LaPd3Ge (Imma)

LaPd3Ge was built from BaPd3Ge (Imma) by replacing Ba by La.

Our DFT code relaxed the cell in r2SCAN, with our DFT code's soft PAW datasets, plane waves to 500 eV, Gaussian smearing of 0.1 eV. A copy was also relaxed with the hybrid HSE06 (our DFT code), PBEsol (our DFT code) and the machine-learned potential PET-OMat-S.

Computing times, on virtual CPUs of a shared AMD EPYC server
Method | k-points | One run
r2SCAN (our DFT code) | 6×6×6 | 88 s on 1 CPU
PBEsol (our DFT code) | 6×6×6 | 53 s on 1 CPU
r2SCAN+rVV10 (our DFT code) | 6×6×6 | 56 s on 1 CPU
HSE06 (our DFT code) | 6×6×6 | 66 s on 8 CPUs
PET-OMat-S | n/a | under 1 s on 1 CPU
One run is the wall time to compute the 10-atom cell from scratch, at fixed geometry with those k-points, plus any analysis of its bands, orbitals and charges, which differs between methods.

HSE06 tends to make a metal's bands too wide and its moments too large, so a GGA is often nearer to measurement. The density of states is a broadened average over interpolated bands, and can be 20% or more from the value at the Fermi level itself.

Orthorhombic, Imma (No. 74), with a = 5.482 Å, b = 8.768 Å, c = 8.351 Å
Ge 4a (0, 0, 0)
Pd 4e (0, 3/4, 0.147), 8g (1/4, 0.007, 1/4)
La 4e (0, 1/4, 0.469)

At 0 K, PBEsol finds no imaginary vibration at the zone centre, though PET-OMat-S finds a vibration that is very soft or unstable.

Formation energy (eV/atom): r2SCAN gives −0.768, HSE06 gives −0.904, PBEsol gives −0.718, PET-OMat-S gives −0.739
Volume per atom (Å³): r2SCAN gives 20.07, HSE06 gives 20.04, PBEsol gives 19.44, PET-OMat-S gives 20.46
Bulk modulus (GPa): r2SCAN gives 100, PBEsol gives 98, PET-OMat-S gives 88
Density of states at E_F (states/eV per atom): r2SCAN gives 0.50, HSE06 gives 0.40, PBEsol gives 0.54
Shear modulus (GPa): r2SCAN gives 28, PBEsol gives 29, PET-OMat-S gives 24
Debye temperature from elasticity (K): r2SCAN gives 222, PBEsol gives 223, PET-OMat-S gives 207
Highest phonon at Γ (cm⁻¹): PBEsol gives 285, PET-OMat-S gives 269

It has no band gap in r2SCAN. It has none in HSE06 either. r2SCAN-L in the program VASP has no result, as it failed a test of convergence.